Computed properties of CaSn2Se2S (Amm2)

This crystal was modelled from CaSn2S3 (I4/mmm) by replacing 66.7% of the S by Se in an ordered pattern.

Method
Our DFT code relaxed the cell in PBEsol, with our DFT code's soft PAW datasets, plane waves to 420 eV, Gaussian smearing of 0.02 eV. A copy was also relaxed with the machine-learned potential PET-OMat-S, r2SCAN (our DFT code) and mBEEF (VASP).

Computing times, on virtual CPUs of a shared AMD EPYC server
Method | k-points | One run
PBEsol (our DFT code) | 5×5×5 | 1.8 min on 1 CPU
r2SCAN (our DFT code) | 5×5×5 | 74 s on 1 CPU
mBEEF (VASP) | 5×5×5 | not given
HISS (our DFT code) | 3×3×3 | 1.9 min on 2 CPUs
HSE06 (our DFT code) | 3×3×3 | 2 min on 2 CPUs
PET-OMat-S | n/a | under 1 s on 1 CPU
One run is the wall time to compute the 12-atom cell from scratch, at fixed geometry with those k-points, plus any analysis of its bands, orbitals and charges, which differs between methods. Semilocal runs correct the energies, forces and stresses of HISS (our DFT code) and HSE06 (our DFT code) for a coarse k-mesh, and a single run's time leaves them out.

The formation energy's elemental references include the S8 molecule. mBEEF is a meta-GGA that was fitted to molecules, solids and adsorption together. mBEEF typically makes a semiconductor's gap 0.5 eV too narrow.

Structure
data_CaSn2Se2S
_symmetry_space_group_name_H-M 'Amm2'
_symmetry_Int_Tables_number 38
_cell_length_a 5.864
_cell_length_b 5.863
_cell_length_c 17.649
_cell_angle_alpha 90
_cell_angle_beta 90
_cell_angle_gamma 90
loop_
_atom_site_label
_atom_site_fract_x
_atom_site_fract_y
_atom_site_fract_z
Se1 0 0 0.499
S1 0.5 0 0.0007
Se2 0 0 0.8368
Se3 0.5 0 0.3338
Se4 0.5 0 0.6651
S2 0 0 0.1638
Ca1 0 0 0.0046
Ca2 0.5 0 0.4995
Sn1 0 0 0.6653
Sn2 0.5 0 0.1612
Sn3 0.5 0 0.8404
Sn4 0 0 0.3298

Stability
At 0 K, PBEsol finds it unstable, with imaginary vibration at the zone centre (down to 53i cm⁻¹).

Properties
Property | Method and value
Band gap (eV) | PBEsol gives 0.00, mBEEF gives 0.33
Formation energy (eV/atom) | PBEsol gives −0.991, PET-OMat-S gives −0.960, r2SCAN gives −1.051, mBEEF gives −0.960
Volume per atom (Å³) | PBEsol gives 25.28, PET-OMat-S gives 26.66, r2SCAN gives 26.15, mBEEF gives 26.39

It has no band gap in PBEsol.